Crystal record: LaRhBC (P4/nmm)

This crystal was built from LaRhBN (P4/nmm) by replacing N by C.

The geometry is from r2SCAN (VASP, 520 eV cutoff) under symmetry constraints. Single-point runs followed with the hybrid HSE06 (VASP). Values from PBEsol (GPAW) and the machine-learned potential PET-OMAD-S follow a separate relaxation.

Computing times, on virtual CPUs of a shared Intel Xeon server
Method | k-points | One run
r2SCAN (VASP) | 9×9×5 | not given
r2SCAN (GPAW) | 9×9×5 | 13 min on 8 CPUs
PBEsol (GPAW) | 9×9×5 | 7.4 min on 4 CPUs
SCAN (GPAW) | 9×9×5 | 35 min on 6 CPUs
TM (VASP) | 9×9×5 | not given
HSE06 (VASP) | 8×8×4 | not given
PET-OMAD-S | n/a | under 1 s on 1 CPU
One run is the wall time to compute the 8-atom cell from scratch, at fixed geometry with those k-points, plus any analysis of its bands, orbitals and charges, which differs between methods. HSE06 (VASP) takes its exact exchange from every second k-point along each axis.

The formation energy's elemental references include diamond-cubic C. HSE06 tends to make a metal's bands too wide and its moments too large, so a GGA is often nearer to measurement. The density of states is a broadened average over interpolated bands, and can be 20% or more from the value at the Fermi level itself.

The crystal is tetragonal (P4/nmm). Its primitive cell in extended XYZ format, in Å:
8
Lattice="3.8688 0 0 0 3.8688 0 0 0 7.9088" pbc="T T T"
B 1.934 0 6.738
B 0 1.934 1.171
C 1.934 0 5.234
C 0 1.934 2.675
Rh 0 0 0
Rh 1.934 1.934 0
La 1.934 0 2.585
La 0 1.934 5.324

Property | r2SCAN | HSE06 | PBEsol | PET-OMAD-S
Formation energy (eV/atom) | −0.540 | n/a | −0.402 | −0.353
Volume per atom (Å³) | 14.80 | n/a | 14.44 | 14.31
Density of states within 0.4 eV of E_F (states/eV per atom) | 0.61 | 0.40 | 0.64 | n/a

It has no band gap in r2SCAN. It has none in HSE06 either.

At 0 K, PET-OMAD-S finds it unstable, with imaginary vibration at the zone centre (down to 52i cm⁻¹).